Relaxed structures: BaB2VO6

In BaB2VO6, one B atom in 8 was replaced by Be, Zn or Hg. All runs used one cell of 40 atoms, in which the atoms and the lattice relaxed.

BaB2VO6 (R-3), spin-polarized, relaxed in r2SCAN+rVV10:
{"group": "R-3", "cell": {"a": 5.019, "c": 15.947}, "sites": [["B", "6c", 0, 0, 0.2334], ["Ba", "3a", 0, 0, 0], ["O", "18f", 0.021, 0.4806, 0.9041], ["V", "3b", 0, 0, 0.5]]}

Be substituting for B in BaB2VO6 (R-3), 1 in 8, spin-polarized, relaxed in r2SCAN:
{"group": "R3", "cell": {"a": 10.032, "c": 16.309}, "sites": [["B", "3a", 0, 0, 0.2308], ["B", "9b", 0, 0.4997, 0.2323], ["B", "9b", 0.0007, 0.4969, 0.7688], ["Ba", "3a", 0, 0, 0.0002], ["Ba", "9b", 0.0071, 0.5043, 0.9973], ["Be", "3a", 0, 0, 0.7706], ["O", "9b", 0.0086, 0.2794, 0.0957], ["O", "9b", 0.0154, 0.7853, 0.0996], ["O", "9b", 0.0545, 0.8841, 0.7657], ["O", "9b", 0.0664, 0.1771, 0.57], ["O", "9b", 0.0666, 0.6786, 0.571], ["O", "9b", 0.1111, 0.4336, 0.5674], ["O", "9b", 0.156, 0.0573, 0.2346], ["O", "9b", 0.1781, 0.1096, 0.4327], ["V", "3a", 0, 0, 0.5015], ["V", "9b", 0.0041, 0.5048, 0.497]]}

Be substituting for B in BaB2VO6 (R-3), 1 in 8, spin-polarized, relaxed in PBEsol:
{"group": "R3", "cell": {"a": 10.0, "c": 16.195}, "sites": [["B", "3a", 0, 0, 0.2314], ["B", "9b", 0.0001, 0.4992, 0.2323], ["B", "9b", 0.0008, 0.4964, 0.7688], ["Ba", "3a", 0, 0, 0], ["Ba", "9b", 0.0082, 0.5051, 0.9972], ["Be", "3a", 0, 0, 0.7697], ["O", "9b", 0.0073, 0.2814, 0.096], ["O", "9b", 0.0155, 0.7887, 0.1], ["O", "9b", 0.0504, 0.8799, 0.765], ["O", "9b", 0.0626, 0.1771, 0.5699], ["O", "9b", 0.0643, 0.6786, 0.5712], ["O", "9b", 0.1136, 0.4371, 0.5673], ["O", "9b", 0.1568, 0.0564, 0.2354], ["O", "9b", 0.1781, 0.112, 0.4323], ["V", "3a", 0, 0, 0.5012], ["V", "9b", 0.0043, 0.5055, 0.4971]]}

Be substituting for B in BaB2VO6 (R-3), 1 in 8, spin-polarized, relaxed in r2SCAN+rVV10:
{"group": "R3", "cell": {"a": 10.034, "c": 16.032}, "sites": [["B", "3a", 0, 0, 0.2318], ["B", "9b", 0.0001, 0.5001, 0.2334], ["B", "9b", 0.0007, 0.4967, 0.7678], ["Ba", "3a", 0, 0, 0], ["Ba", "9b", 0.0067, 0.5041, 0.9975], ["Be", "3a", 0, 0, 0.7687], ["O", "9b", 0.0082, 0.2771, 0.0943], ["O", "9b", 0.0154, 0.7833, 0.0988], ["O", "9b", 0.0562, 0.8857, 0.7645], ["O", "9b", 0.0683, 0.6781, 0.5723], ["O", "9b", 0.0686, 0.1768, 0.5712], ["O", "9b", 0.1091, 0.4315, 0.5682], ["O", "9b", 0.1562, 0.0586, 0.2355], ["O", "9b", 0.1778, 0.1072, 0.432], ["V", "3a", 0, 0, 0.5017], ["V", "9b", 0.004, 0.5046, 0.497]]}

Zn substituting for B in BaB2VO6 (R-3), 1 in 8, spin-polarized, relaxed in r2SCAN:
{"group": "R3", "cell": {"a": 9.986, "c": 16.99}, "sites": [["B", "3a", 0, 0, 0.2292], ["B", "9b", 0.1595, 0.3342, 0.1042], ["B", "9b", 0.1643, 0.8261, 0.5607], ["Ba", "3a", 0, 0, 0.0118], ["Ba", "9b", 0.0052, 0.5021, 0.9969], ["O", "9b", 0.0063, 0.2879, 0.096], ["O", "9b", 0.0224, 0.8013, 0.1034], ["O", "9b", 0.0452, 0.8593, 0.7656], ["O", "9b", 0.0501, 0.6745, 0.5686], ["O", "9b", 0.0599, 0.1851, 0.5648], ["O", "9b", 0.1439, 0.4595, 0.558], ["O", "9b", 0.1553, 0.0465, 0.2319], ["O", "9b", 0.1787, 0.1152, 0.434], ["V", "3a", 0, 0, 0.5001], ["V", "9b", 0.1589, 0.8252, 0.8273], ["Zn", "3a", 0, 0, 0.825]]}

Zn substituting for B in BaB2VO6 (R-3), 1 in 8, spin-polarized, relaxed in PBEsol:
{"group": "R3", "cell": {"a": 9.956, "c": 16.86}, "sites": [["B", "3a", 0, 0, 0.2298], ["B", "9b", 0.1586, 0.3342, 0.1041], ["B", "9b", 0.1651, 0.8271, 0.5607], ["Ba", "3a", 0, 0, 0.0115], ["Ba", "9b", 0.0075, 0.5033, 0.9964], ["O", "9b", 0.0046, 0.2888, 0.096], ["O", "9b", 0.0227, 0.804, 0.1041], ["O", "9b", 0.041, 0.8551, 0.7651], ["O", "9b", 0.0493, 0.675, 0.569], ["O", "9b", 0.057, 0.1847, 0.5647], ["O", "9b", 0.1441, 0.4611, 0.5582], ["O", "9b", 0.1563, 0.0474, 0.2328], ["O", "9b", 0.1788, 0.1167, 0.4332], ["V", "3a", 0, 0, 0.5], ["V", "9b", 0.1579, 0.8245, 0.8273], ["Zn", "3a", 0, 0, 0.8242]]}

Zn substituting for B in BaB2VO6 (R-3), 1 in 8, spin-polarized, relaxed in r2SCAN+rVV10:
{"group": "R3", "cell": {"a": 9.986, "c": 16.734}, "sites": [["B", "3a", 0, 0, 0.2299], ["B", "9b", 0.16, 0.3345, 0.1034], ["B", "9b", 0.1641, 0.8258, 0.5616], ["Ba", "3a", 0, 0, 0.0125], ["Ba", "9b", 0.0045, 0.5016, 0.9971], ["O", "9b", 0.0066, 0.2868, 0.0951], ["O", "9b", 0.022, 0.7992, 0.1028], ["O", "9b", 0.047, 0.8615, 0.7642], ["O", "9b", 0.0511, 0.6738, 0.5697], ["O", "9b", 0.0612, 0.185, 0.5656], ["O", "9b", 0.143, 0.4588, 0.5587], ["O", "9b", 0.1554, 0.0469, 0.2323], ["O", "9b", 0.1781, 0.114, 0.4331], ["V", "3a", 0, 0, 0.5002], ["V", "9b", 0.0001, 0.5074, 0.494], ["Zn", "3a", 0, 0, 0.8245]]}

Hg substituting for B in BaB2VO6 (R-3), 1 in 8, spin-polarized, relaxed in r2SCAN:
{"group": "R3", "cell": {"a": 10.109, "c": 16.847}, "sites": [["B", "3a", 0, 0, 0.2301], ["B", "9b", 0.1597, 0.3357, 0.1044], ["B", "9b", 0.1651, 0.8314, 0.5617], ["Ba", "3a", 0, 0, 0.0179], ["Ba", "9b", 0.0066, 0.5004, 0.9929], ["Hg", "3a", 0, 0, 0.8325], ["O", "9b", 0.0084, 0.2902, 0.0965], ["O", "9b", 0.0267, 0.8054, 0.1067], ["O", "9b", 0.0567, 0.8539, 0.7575], ["O", "9b", 0.0597, 0.6784, 0.5672], ["O", "9b", 0.0624, 0.1804, 0.5645], ["O", "9b", 0.1244, 0.4436, 0.5633], ["O", "9b", 0.1545, 0.0518, 0.2328], ["O", "9b", 0.179, 0.1152, 0.4325], ["V", "3a", 0, 0, 0.4983], ["V", "9b", 0.1605, 0.8241, 0.827]]}

Hg substituting for B in BaB2VO6 (R-3), 1 in 8, spin-polarized, relaxed in PBEsol:
{"group": "R3", "cell": {"a": 10.062, "c": 16.749}, "sites": [["B", "3a", 0, 0, 0.2308], ["B", "9b", 0.1567, 0.3347, 0.1049], ["B", "9b", 0.1669, 0.8331, 0.5618], ["Ba", "3a", 0, 0, 0.0139], ["Ba", "9b", 0.0114, 0.5026, 0.9918], ["Hg", "3a", 0, 0, 0.824], ["O", "9b", 0.0046, 0.2918, 0.0973], ["O", "9b", 0.029, 0.8126, 0.1088], ["O", "9b", 0.0484, 0.8416, 0.7568], ["O", "9b", 0.0581, 0.1801, 0.564], ["O", "9b", 0.0587, 0.6796, 0.5682], ["O", "9b", 0.1253, 0.4468, 0.5636], ["O", "9b", 0.1559, 0.0546, 0.2345], ["O", "9b", 0.1801, 0.1167, 0.4318], ["V", "3a", 0, 0, 0.4978], ["V", "9b", 0.1587, 0.8219, 0.8278]]}

Hg substituting for B in BaB2VO6 (R-3), 1 in 8, spin-polarized, relaxed in r2SCAN+rVV10:
{"group": "R3", "cell": {"a": 10.109, "c": 16.546}, "sites": [["B", "3a", 0, 0, 0.2308], ["B", "9b", 0.1614, 0.3365, 0.1035], ["B", "9b", 0.165, 0.8311, 0.5629], ["Ba", "3a", 0, 0, 0.0191], ["Ba", "9b", 0.0048, 0.4995, 0.9932], ["Hg", "3a", 0, 0, 0.8325], ["O", "9b", 0.0099, 0.2899, 0.096], ["O", "9b", 0.0256, 0.8017, 0.1057], ["O", "9b", 0.0609, 0.8589, 0.7555], ["O", "9b", 0.0612, 0.6777, 0.5681], ["O", "9b", 0.0641, 0.1804, 0.5654], ["O", "9b", 0.1233, 0.4427, 0.5646], ["O", "9b", 0.1544, 0.0518, 0.2331], ["O", "9b", 0.1779, 0.1146, 0.4314], ["V", "3a", 0, 0, 0.4982], ["V", "9b", 0.1615, 0.8258, 0.8271]]}
